Relaxed structures: InVGe2

In InVGe2, every In atom was replaced by Al or Ga. Each began in the structure of InVGe2, and the atoms and the lattice relaxed within its symmetry.

AlVGe2 (R3m), unstable to distortion according to a learned potential, relaxed in PBEsol (Quantum ESPRESSO):
{"group": "R3m", "cell": {"a": 2.793, "c": 28.809}, "sites": [["Al", "3a", 0, 0, 0.028], ["Ge", "3a", 0, 0, 0.1759], ["Ge", "3a", 0, 0, 0.6112], ["V", "3a", 0, 0, 0.4349]]}

GaVGe2 (R3m), held on the lattice of InVGe2, relaxed in PBEsol (Quantum ESPRESSO):
{"group": "R3m", "cell": {"a": 3.352, "c": 22.874}, "sites": [["Ga", "3a", 0, 0, 0.0301], ["Ge", "3a", 0, 0, 0.1814], ["Ge", "3a", 0, 0, 0.5933], ["V", "3a", 0, 0, 0.4453]]}
